Relaxed structures: Pt2SSeTe2

In Pt2SSeTe2, a fraction x of the Se atoms was replaced by O. Every composition used one cell of 12 atoms with 2 of these sites, and the atoms and the lattice relaxed.

Pt2SSeTe2 (Cm), relaxed in r2SCAN+rVV10 (our DFT code):
{"group": "Cm", "cell": {"a": 6.694, "b": 3.865, "c": 10.114, "beta": 90.0}, "sites": [["Pt", "2a", 0.1666, 0.5, 0.4993], ["Pt", "2a", 0.1667, 0.5, 0.0128], ["S", "2a", 0.0001, 0, 0.1272], ["Se", "2a", 0, 0, 0.6259], ["Te", "2a", 0.3332, 0, 0.36], ["Te", "2a", 0.3333, 0, 0.8749]]}

Pt2SSeTe2 (Cm), relaxed in rVV10 (our DFT code):
{"group": "Cm", "cell": {"a": 6.835, "b": 3.946, "c": 10.259, "beta": 90.01}, "sites": [["Pt", "2a", 0.3332, 0, 0.0124], ["Pt", "2a", 0.3334, 0, 0.4996], ["S", "2a", 0.5, 0.5, 0.1275], ["Se", "2a", 0.0002, 0, 0.6273], ["Te", "2a", 0.1665, 0.5, 0.8738], ["Te", "2a", 0.1667, 0.5, 0.3593]]}

Pt2SSeTe2 (Cm), relaxed in optPBE-vdW (VASP):
{"group": "Cm", "cell": {"a": 6.797, "b": 3.924, "c": 10.338, "beta": 90.04}, "sites": [["Pt", "2a", 0.1665, 0.5, 0.5007], ["Pt", "2a", 0.1668, 0.5, 0.9874], ["S", "2a", 0.4999, 0.5, 0.8739], ["Se", "2a", 0.4997, 0.5, 0.3745], ["Te", "2a", 0.3334, 0, 0.6391], ["Te", "2a", 0.3337, 0, 0.1243]]}

Pt2SSeTe2 (Cm), relaxed in r2SCAN+rVV10+SOC (our DFT code):
{"group": "Cm", "cell": {"a": 6.688, "b": 3.862, "c": 10.173, "beta": 90.06}, "sites": [["Pt", "2a", 0.1666, 0.5, 0.9869], ["Pt", "2a", 0.1667, 0.5, 0.5006], ["S", "2a", 0.4997, 0.5, 0.8734], ["Se", "2a", 0.4999, 0.5, 0.3748], ["Te", "2a", 0.3335, 0, 0.1246], ["Te", "2a", 0.3336, 0, 0.6396]]}

Pt4S2SeOTe4 (Cm), relaxed in rVV10 (our DFT code):
{"group": "Cm", "cell": {"a": 21.039, "b": 3.896, "c": 6.658, "beta": 107.05}, "sites": [["O", "2a", 0.1986, 0, 0.2171], ["Pt", "2a", 0.2427, 0.5, 0.0934], ["Pt", "2a", 0.2463, 0, 0.5704], ["Pt", "2a", 0.4932, 0, 0.8238], ["Pt", "2a", 0.4986, 0.5, 0.3244], ["S", "2a", 0.4352, 0.5, 0.9412], ["S", "2a", 0.4372, 0, 0.4292], ["Se", "2a", 0.1799, 0.5, 0.6819], ["Te", "2a", 0.0666, 0, 0.732], ["Te", "2a", 0.0722, 0.5, 0.2224], ["Te", "2a", 0.309, 0, 0.9793], ["Te", "2a", 0.3205, 0.5, 0.485]]}

Pt4S2SeOTe4 (Cm), relaxed in optPBE-vdW (VASP):
{"group": "Cm", "cell": {"a": 21.225, "b": 3.873, "c": 6.621, "beta": 106.82}, "sites": [["O", "2a", 0.2003, 0, 0.2174], ["Pt", "2a", 0.2433, 0.5, 0.0931], ["Pt", "2a", 0.2465, 0, 0.57], ["Pt", "2a", 0.4933, 0, 0.8241], ["Pt", "2a", 0.4981, 0.5, 0.3252], ["S", "2a", 0.436, 0.5, 0.9416], ["S", "2a", 0.4378, 0, 0.431], ["Se", "2a", 0.1805, 0.5, 0.6819], ["Te", "2a", 0.0658, 0, 0.7314], ["Te", "2a", 0.0703, 0.5, 0.2223], ["Te", "2a", 0.3082, 0, 0.9775], ["Te", "2a", 0.3199, 0.5, 0.4845]]}

Pt4S2SeOTe4 (Cm), relaxed in r2SCAN+rVV10+SOC (our DFT code):
{"group": "Cm", "cell": {"a": 20.901, "b": 3.811, "c": 6.511, "beta": 106.84}, "sites": [["O", "2a", 0.2008, 0, 0.2171], ["Pt", "2a", 0.2427, 0.5, 0.0929], ["Pt", "2a", 0.2461, 0, 0.5691], ["Pt", "2a", 0.4929, 0, 0.8239], ["Pt", "2a", 0.4985, 0.5, 0.3258], ["S", "2a", 0.4358, 0.5, 0.9421], ["S", "2a", 0.438, 0, 0.4304], ["Se", "2a", 0.1803, 0.5, 0.6812], ["Te", "2a", 0.0661, 0, 0.7334], ["Te", "2a", 0.0708, 0.5, 0.2221], ["Te", "2a", 0.3079, 0, 0.9773], ["Te", "2a", 0.32, 0.5, 0.4847]]}

Pt2SOTe2 (Cm), relaxed in r2SCAN+rVV10 (our DFT code):
{"group": "Cm", "cell": {"a": 6.482, "b": 3.742, "c": 9.228, "beta": 90.03}, "sites": [["O", "2a", 0.4998, 0.5, 0.3683], ["Pt", "2a", 0.333, 0, 0.4688], ["Pt", "2a", 0.3335, 0, 0.0051], ["S", "2a", 0.0001, 0, 0.8753], ["Te", "2a", 0.1665, 0.5, 0.6167], ["Te", "2a", 0.167, 0.5, 0.1658]]}

Pt2SOTe2 (Cm), relaxed in rVV10 (our DFT code):
{"group": "Cm", "cell": {"a": 6.615, "b": 3.819, "c": 9.373, "beta": 90.08}, "sites": [["O", "2a", 0.0006, 0, 0.634], ["Pt", "2a", 0.3332, 0, 0.531], ["Pt", "2a", 0.3333, 0, 0.9946], ["S", "2a", 0.0004, 0, 0.1248], ["Te", "2a", 0.1662, 0.5, 0.3826], ["Te", "2a", 0.1663, 0.5, 0.8329]]}

Pt2SOTe2 (Cm), relaxed in optPBE-vdW (VASP):
{"group": "Cm", "cell": {"a": 6.584, "b": 3.801, "c": 9.38, "beta": 90.08}, "sites": [["O", "2a", 0.0006, 0, 0.6336], ["Pt", "2a", 0.3332, 0, 0.5313], ["Pt", "2a", 0.3333, 0, 0.9942], ["S", "2a", 0.0005, 0, 0.1235], ["Te", "2a", 0.1661, 0.5, 0.3838], ["Te", "2a", 0.1663, 0.5, 0.8336]]}
